Relaxed structures: Cu3AsS4

The Cu and As atoms of Cu3AsS4 were arranged in different patterns on the sites that they share. All patterns used one cell of 16 atoms with 8 of these sites, and the atoms and the lattice relaxed.

Cu3AsS4 (Pmn21), relaxed in r2SCAN (VASP):
{"group": "Pmn2_1", "cell": {"a": 7.374, "b": 6.404, "c": 6.125}, "sites": [["As", "2a", 0, 0.1702, 0.5002], ["Cu", "2a", 0, 0.8398, 0.999], ["Cu", "4b", 0.2494, 0.6722, 0.4933], ["S", "2a", 0, 0.1731, 0.1341], ["S", "2a", 0, 0.8431, 0.6265], ["S", "4b", 0.2485, 0.3375, 0.6233]]}

Cu3AsS4 (Pmn21), relaxed in PBEsol (GPAW):
{"group": "Pmn2_1", "cell": {"a": 7.35, "b": 6.379, "c": 6.101}, "sites": [["As", "2a", 0, 0.1697, 0.5005], ["Cu", "2a", 0, 0.84, 0.999], ["Cu", "4b", 0.2492, 0.6721, 0.4938], ["S", "2a", 0, 0.1726, 0.1292], ["S", "2a", 0, 0.8381, 0.6279], ["S", "4b", 0.2481, 0.6608, 0.1244]]}

Cu3AsS4 (Pm), relaxed in r2SCAN (VASP):
{"group": "Pm", "cell": {"a": 6.005, "b": 4.033, "c": 6.068, "beta": 91.68}, "sites": [["As", "1b", 0.9934, 0.5, 0.6645], ["Cu", "1a", 0.0172, 0, 0.17], ["Cu", "1a", 0.4809, 0, 0.8297], ["Cu", "1b", 0.4951, 0.5, 0.3196], ["S", "1a", 0.3896, 0, 0.1839], ["S", "1a", 0.868, 0, 0.8123], ["S", "1b", 0.3712, 0.5, 0.6733], ["S", "1b", 0.8797, 0.5, 0.3104]]}

Cu3AsS4 (Pm), relaxed in PBEsol (GPAW):
{"group": "Pm", "cell": {"a": 5.991, "b": 3.997, "c": 6.041, "beta": 91.32}, "sites": [["As", "1b", 0.9936, 0.5, 0.6638], ["Cu", "1a", 0.016, 0, 0.1702], ["Cu", "1a", 0.4806, 0, 0.8282], ["Cu", "1b", 0.498, 0.5, 0.3218], ["S", "1a", 0.3886, 0, 0.184], ["S", "1a", 0.8639, 0, 0.817], ["S", "1b", 0.3761, 0.5, 0.6737], ["S", "1b", 0.8782, 0.5, 0.3051]]}

Cu3AsS4 (Pmc21), relaxed in PBEsol (GPAW):
{"group": "Pmc2_1", "cell": {"a": 7.103, "b": 6.178, "c": 6.508}, "sites": [["As", "2b", 0.5, 0.2487, 0.9652], ["Cu", "2a", 0, 0.323, 0.0017], ["Cu", "4c", 0.2421, 0.1958, 0.5016], ["S", "2a", 0, 0.3539, 0.6599], ["S", "2b", 0.5, 0.3954, 0.5609], ["S", "4c", 0.2407, 0.1355, 0.1571]]}

Cu3AsS4 (Pc), relaxed in PBEsol (GPAW):
{"group": "Pc", "cell": {"a": 5.972, "b": 7.053, "c": 6.787, "beta": 93.32}, "sites": [["As", "2a", 0.0109, 0.2008, 0.1343], ["Cu", "2a", 0.4978, 0.3878, 0.3413], ["Cu", "2a", 0.513, 0.1112, 0.8308], ["Cu", "2a", 0.9822, 0.3464, 0.6718], ["S", "2a", 0.1239, 0.4204, 0.3803], ["S", "2a", 0.1365, 0.0718, 0.7846], ["S", "2a", 0.6154, 0.3685, 0.6628], ["S", "2a", 0.6253, 0.142, 0.1578]]}
